Relaxed structures: W4C3

In W4C3, one C atom in 15 (site 2 of 2) was replaced by N, Si or P. All runs used one cell of 35 atoms, in which the atoms and the lattice relaxed.

W4C3 (I4/mmm), relaxed in PBEsol:
{"group": "I4/mmm", "cell": {"a": 4.3, "c": 8.45}, "sites": [["C", "2b", 0, 0, 0.5], ["C", "4d", 0, 0.5, 0.25], ["W", "4c", 0, 0.5, 0], ["W", "4e", 0, 0, 0.2474]]}

W4C3 (I4/mmm), relaxed in r2SCAN+SOC:
{"group": "I4/mmm", "cell": {"a": 4.318, "c": 8.465}, "sites": [["C", "2b", 0, 0, 0.5], ["C", "4d", 0, 0.5, 0.25], ["W", "4c", 0, 0.5, 0], ["W", "4e", 0, 0, 0.2428]]}

W4C3 (I4/mmm), relaxed in HSE06:
{"group": "I4/mmm", "cell": {"a": 4.299, "c": 8.435}, "sites": [["C", "2b", 0, 0, 0.5], ["C", "4d", 0, 0.5, 0.25], ["W", "4c", 0, 0.5, 0], ["W", "4e", 0, 0, 0.2438]]}

N substituting for C (site 2 of 2) in W4C3 (I4/mmm), 1 in 15, relaxed in r2SCAN:
{"group": "I4/m", "cell": {"a": 9.648, "c": 8.478}, "sites": [["C", "4d", 0, 0.5, 0.25], ["C", "8h", 0.1022, 0.2999, 0], ["C", "16i", 0.101, 0.8004, 0.2512], ["N", "2b", 0, 0, 0.5], ["W", "4c", 0, 0.5, 0], ["W", "4e", 0, 0, 0.2318], ["W", "8h", 0.0947, 0.8023, 0], ["W", "8h", 0.1018, 0.7971, 0.5], ["W", "16i", 0.0975, 0.2995, 0.2564]]}

N substituting for C (site 2 of 2) in W4C3 (I4/mmm), 1 in 15, relaxed in PBEsol:
{"group": "I4/m", "cell": {"a": 9.606, "c": 8.452}, "sites": [["C", "4d", 0, 0.5, 0.25], ["C", "8h", 0.1018, 0.2999, 0], ["C", "16i", 0.1003, 0.8, 0.2507], ["N", "2b", 0, 0, 0.5], ["W", "4c", 0, 0.5, 0], ["W", "4e", 0, 0, 0.2375], ["W", "8h", 0.0964, 0.8018, 0], ["W", "8h", 0.1012, 0.7982, 0.5], ["W", "16i", 0.0991, 0.2996, 0.2534]]}

N substituting for C (site 2 of 2) in W4C3 (I4/mmm), 1 in 15, relaxed in r2SCAN+SOC:
{"group": "I4/m", "cell": {"a": 9.648, "c": 8.471}, "sites": [["C", "4d", 0, 0.5, 0.25], ["C", "8h", 0.1022, 0.2998, 0], ["C", "16i", 0.1014, 0.8005, 0.2513], ["N", "2b", 0, 0, 0.5], ["W", "4c", 0, 0.5, 0], ["W", "4e", 0, 0, 0.2309], ["W", "8h", 0.0947, 0.802, 0], ["W", "8h", 0.102, 0.7968, 0.5], ["W", "16i", 0.0969, 0.2995, 0.2577]]}

N substituting for C (site 2 of 2) in W4C3 (I4/mmm), 1 in 15, relaxed in HSE06:
{"group": "I4/m", "cell": {"a": 9.606, "c": 8.439}, "sites": [["C", "4d", 0, 0.5, 0.25], ["C", "8h", 0.1019, 0.2998, 0], ["C", "16i", 0.1013, 0.8002, 0.251], ["N", "2b", 0, 0, 0.5], ["W", "4c", 0, 0.5, 0], ["W", "4e", 0, 0, 0.2333], ["W", "8h", 0.096, 0.8017, 0], ["W", "8h", 0.1015, 0.7973, 0.5], ["W", "16i", 0.0973, 0.2994, 0.2567]]}

Si substituting for C (site 2 of 2) in W4C3 (I4/mmm), 1 in 15, relaxed in r2SCAN:
{"group": "I4/m", "cell": {"a": 9.764, "c": 8.527}, "sites": [["C", "4d", 0, 0.5, 0.25], ["C", "8h", 0.0921, 0.298, 0], ["C", "16i", 0.1046, 0.8001, 0.2518], ["Si", "2b", 0, 0, 0.5], ["W", "4c", 0, 0.5, 0], ["W", "4e", 0, 0, 0.2186], ["W", "8h", 0.0966, 0.8034, 0], ["W", "8h", 0.1112, 0.783, 0.5], ["W", "16i", 0.0929, 0.2997, 0.2536]]}

Si substituting for C (site 2 of 2) in W4C3 (I4/mmm), 1 in 15, relaxed in PBEsol:
{"group": "I4/m", "cell": {"a": 9.72, "c": 8.504}, "sites": [["C", "4d", 0, 0.5, 0.25], ["C", "8h", 0.0917, 0.298, 0], ["C", "16i", 0.104, 0.8004, 0.252], ["Si", "2b", 0, 0, 0.5], ["W", "4c", 0, 0.5, 0], ["W", "4e", 0, 0, 0.2193], ["W", "8h", 0.0981, 0.8029, 0], ["W", "8h", 0.1112, 0.7833, 0.5], ["W", "16i", 0.094, 0.3001, 0.2509]]}

Si substituting for C (site 2 of 2) in W4C3 (I4/mmm), 1 in 15, relaxed in r2SCAN+SOC:
{"group": "I4/m", "cell": {"a": 9.763, "c": 8.518}, "sites": [["C", "4d", 0, 0.5, 0.25], ["C", "8h", 0.092, 0.2981, 0], ["C", "16i", 0.1044, 0.8003, 0.2518], ["Si", "2b", 0, 0, 0.5], ["W", "4c", 0, 0.5, 0], ["W", "4e", 0, 0, 0.2173], ["W", "8h", 0.0965, 0.8025, 0], ["W", "8h", 0.1116, 0.7825, 0.5], ["W", "16i", 0.093, 0.2991, 0.2556]]}

Si substituting for C (site 2 of 2) in W4C3 (I4/mmm), 1 in 15, relaxed in HSE06:
{"group": "I4/m", "cell": {"a": 9.72, "c": 8.491}, "sites": [["C", "4d", 0, 0.5, 0.25], ["C", "8h", 0.0921, 0.2981, 0], ["C", "16i", 0.1041, 0.8003, 0.2516], ["Si", "2b", 0, 0, 0.5], ["W", "4c", 0, 0.5, 0], ["W", "4e", 0, 0, 0.2187], ["W", "8h", 0.0969, 0.8031, 0], ["W", "8h", 0.111, 0.7829, 0.5], ["W", "16i", 0.0935, 0.2995, 0.2544]]}

P substituting for C (site 2 of 2) in W4C3 (I4/mmm), 1 in 15, relaxed in r2SCAN:
{"group": "I4/m", "cell": {"a": 9.749, "c": 8.531}, "sites": [["C", "4d", 0, 0.5, 0.25], ["C", "8h", 0.0927, 0.2983, 0], ["C", "16i", 0.1031, 0.8007, 0.2521], ["P", "2b", 0, 0, 0.5], ["W", "4c", 0, 0.5, 0], ["W", "4e", 0, 0, 0.2165], ["W", "8h", 0.0958, 0.8025, 0], ["W", "8h", 0.1115, 0.7839, 0.5], ["W", "16i", 0.0943, 0.2995, 0.2537]]}

P substituting for C (site 2 of 2) in W4C3 (I4/mmm), 1 in 15, relaxed in PBEsol:
{"group": "I4/m", "cell": {"a": 9.704, "c": 8.506}, "sites": [["C", "4d", 0, 0.5, 0.25], ["C", "8h", 0.0925, 0.2982, 0], ["C", "16i", 0.1027, 0.8007, 0.252], ["P", "2b", 0, 0, 0.5], ["W", "4c", 0, 0.5, 0], ["W", "4e", 0, 0, 0.2181], ["W", "8h", 0.0973, 0.8023, 0], ["W", "8h", 0.1111, 0.7845, 0.5], ["W", "16i", 0.0954, 0.3, 0.2513]]}

P substituting for C (site 2 of 2) in W4C3 (I4/mmm), 1 in 15, relaxed in r2SCAN+SOC:
{"group": "I4/m", "cell": {"a": 9.751, "c": 8.521}, "sites": [["C", "4d", 0, 0.5, 0.25], ["C", "8h", 0.0927, 0.2984, 0], ["C", "16i", 0.1033, 0.8009, 0.2522], ["P", "2b", 0, 0, 0.5], ["W", "4c", 0, 0.5, 0], ["W", "4e", 0, 0, 0.2151], ["W", "8h", 0.0957, 0.8017, 0], ["W", "8h", 0.1122, 0.7834, 0.5], ["W", "16i", 0.0938, 0.2992, 0.2554]]}

P substituting for C (site 2 of 2) in W4C3 (I4/mmm), 1 in 15, relaxed in HSE06:
{"group": "I4/m", "cell": {"a": 9.707, "c": 8.493}, "sites": [["C", "4d", 0, 0.5, 0.25], ["C", "8h", 0.0928, 0.2983, 0], ["C", "16i", 0.103, 0.8006, 0.252], ["P", "2b", 0, 0, 0.5], ["W", "4c", 0, 0.5, 0], ["W", "4e", 0, 0, 0.2168], ["W", "8h", 0.0963, 0.8022, 0], ["W", "8h", 0.1113, 0.7839, 0.5], ["W", "16i", 0.0943, 0.2991, 0.254]]}
